Relaxed structures: Ga4AlPSb4

In Ga4AlPSb4, every Ga atom was replaced by B or In. Each began in the structure of Ga4AlPSb4, and the atoms and the lattice relaxed within its symmetry.

Ga4AlPSb4 (R3m), relaxed in mBEEF (VASP):
{"group": "R3m", "cell": {"a": 4.253, "c": 52.093}, "sites": [["Al", "3a", 0, 0, 0.5976], ["Ga", "3a", 0, 0, 0.0004], ["Ga", "3a", 0, 0, 0.1949], ["Ga", "3a", 0, 0, 0.403], ["Ga", "3a", 0, 0, 0.8045], ["P", "3a", 0, 0, 0.8495], ["Sb", "3a", 0, 0, 0.0514], ["Sb", "3a", 0, 0, 0.2462], ["Sb", "3a", 0, 0, 0.4535], ["Sb", "3a", 0, 0, 0.649]]}

Ga4AlPSb4 (R3m), relaxed in r2SCAN+SOC (our DFT code):
{"group": "R3m", "cell": {"a": 4.253, "c": 52.119}, "sites": [["Al", "3a", 0, 0, 0.598], ["Ga", "3a", 0, 0, 0.0004], ["Ga", "3a", 0, 0, 0.1955], ["Ga", "3a", 0, 0, 0.4023], ["Ga", "3a", 0, 0, 0.8042], ["P", "3a", 0, 0, 0.8495], ["Sb", "3a", 0, 0, 0.0512], ["Sb", "3a", 0, 0, 0.2466], ["Sb", "3a", 0, 0, 0.453], ["Sb", "3a", 0, 0, 0.6492]]}

Ga4AlPSb4 (R3m), relaxed in WC (SIESTA):
{"group": "R3m", "cell": {"a": 4.263, "c": 52.232}, "sites": [["Al", "3a", 0, 0, 0.4021], ["Ga", "3a", 0, 0, 0.1957], ["Ga", "3a", 0, 0, 0.5977], ["Ga", "3a", 0, 0, 0.8045], ["Ga", "3a", 0, 0, 0.9996], ["P", "3a", 0, 0, 0.1503], ["Sb", "3a", 0, 0, 0.3509], ["Sb", "3a", 0, 0, 0.547], ["Sb", "3a", 0, 0, 0.7534], ["Sb", "3a", 0, 0, 0.9488]]}

B4AlPSb4 (R3m), relaxed in PBEsol (our DFT code):
{"group": "R3m", "cell": {"a": 3.663, "c": 47.101}, "sites": [["Al", "3a", 0, 0, 0.6007], ["B", "3a", 0, 0, 0.0071], ["B", "3a", 0, 0, 0.1889], ["B", "3a", 0, 0, 0.4047], ["B", "3a", 0, 0, 0.8025], ["P", "3a", 0, 0, 0.8436], ["Sb", "3a", 0, 0, 0.0552], ["Sb", "3a", 0, 0, 0.2373], ["Sb", "3a", 0, 0, 0.4526], ["Sb", "3a", 0, 0, 0.6573]]}

B4AlPSb4 (R3m), relaxed in HSE06 (our DFT code):
{"group": "R3m", "cell": {"a": 3.682, "c": 46.94}, "sites": [["Al", "3a", 0, 0, 0.6004], ["B", "3a", 0, 0, 0.0068], ["B", "3a", 0, 0, 0.1894], ["B", "3a", 0, 0, 0.4045], ["B", "3a", 0, 0, 0.8024], ["P", "3a", 0, 0, 0.8438], ["Sb", "3a", 0, 0, 0.0551], ["Sb", "3a", 0, 0, 0.2379], ["Sb", "3a", 0, 0, 0.4527], ["Sb", "3a", 0, 0, 0.6571]]}

B4AlPSb4 (R3m), relaxed in HISS (our DFT code):
{"group": "R3m", "cell": {"a": 3.684, "c": 46.558}, "sites": [["Al", "3a", 0, 0, 0.5998], ["B", "3a", 0, 0, 0.0065], ["B", "3a", 0, 0, 0.19], ["B", "3a", 0, 0, 0.4043], ["B", "3a", 0, 0, 0.8024], ["P", "3a", 0, 0, 0.844], ["Sb", "3a", 0, 0, 0.0549], ["Sb", "3a", 0, 0, 0.2385], ["Sb", "3a", 0, 0, 0.4527], ["Sb", "3a", 0, 0, 0.6568]]}

B4AlPSb4 (R3m), relaxed in WC (SIESTA):
{"group": "R3m", "cell": {"a": 3.705, "c": 47.198}, "sites": [["Al", "3a", 0, 0, 0.3997], ["B", "3a", 0, 0, 0.1975], ["B", "3a", 0, 0, 0.5955], ["B", "3a", 0, 0, 0.8108], ["B", "3a", 0, 0, 0.9933], ["P", "3a", 0, 0, 0.1559], ["Sb", "3a", 0, 0, 0.3431], ["Sb", "3a", 0, 0, 0.5472], ["Sb", "3a", 0, 0, 0.7622], ["Sb", "3a", 0, 0, 0.9449]]}

In4AlPSb4 (R3m), relaxed in PBEsol (our DFT code):
{"group": "R3m", "cell": {"a": 4.467, "c": 54.811}, "sites": [["Al", "3a", 0, 0, 0.5977], ["In", "3a", 0, 0, 0.1976], ["In", "3a", 0, 0, 0.4017], ["In", "3a", 0, 0, 0.8051], ["In", "3a", 0, 0, 0.9984], ["P", "3a", 0, 0, 0.8516], ["Sb", "3a", 0, 0, 0.0495], ["Sb", "3a", 0, 0, 0.2494], ["Sb", "3a", 0, 0, 0.4528], ["Sb", "3a", 0, 0, 0.6462]]}

In4AlPSb4 (R3m), relaxed in mBEEF (VASP):
{"group": "R3m", "cell": {"a": 4.484, "c": 55.095}, "sites": [["Al", "3a", 0, 0, 0.5981], ["In", "3a", 0, 0, 0.198], ["In", "3a", 0, 0, 0.4014], ["In", "3a", 0, 0, 0.8045], ["In", "3a", 0, 0, 0.9985], ["P", "3a", 0, 0, 0.8511], ["Sb", "3a", 0, 0, 0.0496], ["Sb", "3a", 0, 0, 0.2498], ["Sb", "3a", 0, 0, 0.4525], ["Sb", "3a", 0, 0, 0.6466]]}

In4AlPSb4 (R3m), relaxed in r2SCAN+SOC (our DFT code):
{"group": "R3m", "cell": {"a": 4.489, "c": 55.085}, "sites": [["Al", "3a", 0, 0, 0.4023], ["In", "3a", 0, 0, 0.0017], ["In", "3a", 0, 0, 0.195], ["In", "3a", 0, 0, 0.5983], ["In", "3a", 0, 0, 0.8023], ["P", "3a", 0, 0, 0.1485], ["Sb", "3a", 0, 0, 0.3538], ["Sb", "3a", 0, 0, 0.5472], ["Sb", "3a", 0, 0, 0.7505], ["Sb", "3a", 0, 0, 0.9505]]}

In4AlPSb4 (R3m), relaxed in HSE06 (our DFT code):
{"group": "R3m", "cell": {"a": 4.484, "c": 55.014}, "sites": [["Al", "3a", 0, 0, 0.5979], ["In", "3a", 0, 0, 0.1978], ["In", "3a", 0, 0, 0.4016], ["In", "3a", 0, 0, 0.8048], ["In", "3a", 0, 0, 0.9984], ["P", "3a", 0, 0, 0.8514], ["Sb", "3a", 0, 0, 0.0496], ["Sb", "3a", 0, 0, 0.2496], ["Sb", "3a", 0, 0, 0.4528], ["Sb", "3a", 0, 0, 0.6463]]}

In4AlPSb4 (R3m), relaxed in HISS (our DFT code):
{"group": "R3m", "cell": {"a": 4.456, "c": 54.667}, "sites": [["Al", "3a", 0, 0, 0.5979], ["In", "3a", 0, 0, 0.1978], ["In", "3a", 0, 0, 0.4016], ["In", "3a", 0, 0, 0.8048], ["In", "3a", 0, 0, 0.9984], ["P", "3a", 0, 0, 0.8513], ["Sb", "3a", 0, 0, 0.0496], ["Sb", "3a", 0, 0, 0.2495], ["Sb", "3a", 0, 0, 0.4528], ["Sb", "3a", 0, 0, 0.6464]]}

In4AlPSb4 (R3m), relaxed in WC (SIESTA):
{"group": "R3m", "cell": {"a": 4.485, "c": 55.025}, "sites": [["Al", "3a", 0, 0, 0.5976], ["In", "3a", 0, 0, 0.1977], ["In", "3a", 0, 0, 0.4017], ["In", "3a", 0, 0, 0.805], ["In", "3a", 0, 0, 0.9983], ["P", "3a", 0, 0, 0.8516], ["Sb", "3a", 0, 0, 0.0496], ["Sb", "3a", 0, 0, 0.2495], ["Sb", "3a", 0, 0, 0.4529], ["Sb", "3a", 0, 0, 0.6462]]}

In4AlPSb4 (R3m), held on the lattice of Ga4AlPSb4, relaxed in r2SCAN (our DFT code):
{"group": "R3m", "cell": {"a": 4.254, "c": 52.12}, "sites": [["Al", "3a", 0, 0, 0.5969], ["In", "3a", 0, 0, 0.1975], ["In", "3a", 0, 0, 0.4019], ["In", "3a", 0, 0, 0.8057], ["In", "3a", 0, 0, 0.9982], ["P", "3a", 0, 0, 0.8526], ["Sb", "3a", 0, 0, 0.0493], ["Sb", "3a", 0, 0, 0.2494], ["Sb", "3a", 0, 0, 0.453], ["Sb", "3a", 0, 0, 0.6455]]}

In4AlPSb4 (R3m), held on the lattice of Ga4AlPSb4, relaxed in PBEsol (our DFT code):
{"group": "R3m", "cell": {"a": 4.238, "c": 51.961}, "sites": [["Al", "3a", 0, 0, 0.5967], ["In", "3a", 0, 0, 0.1974], ["In", "3a", 0, 0, 0.402], ["In", "3a", 0, 0, 0.8059], ["In", "3a", 0, 0, 0.9982], ["P", "3a", 0, 0, 0.8528], ["Sb", "3a", 0, 0, 0.0493], ["Sb", "3a", 0, 0, 0.2493], ["Sb", "3a", 0, 0, 0.453], ["Sb", "3a", 0, 0, 0.6454]]}

In4AlPSb4 (R3m), held on the lattice of Ga4AlPSb4, relaxed in HSE06 (our DFT code):
{"group": "R3m", "cell": {"a": 4.256, "c": 52.159}, "sites": [["Al", "3a", 0, 0, 0.403], ["In", "3a", 0, 0, 0.0018], ["In", "3a", 0, 0, 0.1944], ["In", "3a", 0, 0, 0.5982], ["In", "3a", 0, 0, 0.8024], ["P", "3a", 0, 0, 0.1475], ["Sb", "3a", 0, 0, 0.3544], ["Sb", "3a", 0, 0, 0.5471], ["Sb", "3a", 0, 0, 0.7505], ["Sb", "3a", 0, 0, 0.9507]]}

In4AlPSb4 (R3m), held on the lattice of Ga4AlPSb4, relaxed in HISS (our DFT code):
{"group": "R3m", "cell": {"a": 4.227, "c": 51.84}, "sites": [["Al", "3a", 0, 0, 0.4029], ["In", "3a", 0, 0, 0.0017], ["In", "3a", 0, 0, 0.1945], ["In", "3a", 0, 0, 0.5982], ["In", "3a", 0, 0, 0.8024], ["P", "3a", 0, 0, 0.1476], ["Sb", "3a", 0, 0, 0.3543], ["Sb", "3a", 0, 0, 0.5471], ["Sb", "3a", 0, 0, 0.7506], ["Sb", "3a", 0, 0, 0.9507]]}

In4AlPSb4 (R3m), held on the lattice of Ga4AlPSb4, relaxed in WC (SIESTA):
{"group": "R3m", "cell": {"a": 4.263, "c": 52.232}, "sites": [["Al", "3a", 0, 0, 0.5967], ["In", "3a", 0, 0, 0.1974], ["In", "3a", 0, 0, 0.402], ["In", "3a", 0, 0, 0.8059], ["In", "3a", 0, 0, 0.9982], ["P", "3a", 0, 0, 0.8528], ["Sb", "3a", 0, 0, 0.0493], ["Sb", "3a", 0, 0, 0.2493], ["Sb", "3a", 0, 0, 0.4531], ["Sb", "3a", 0, 0, 0.6454]]}
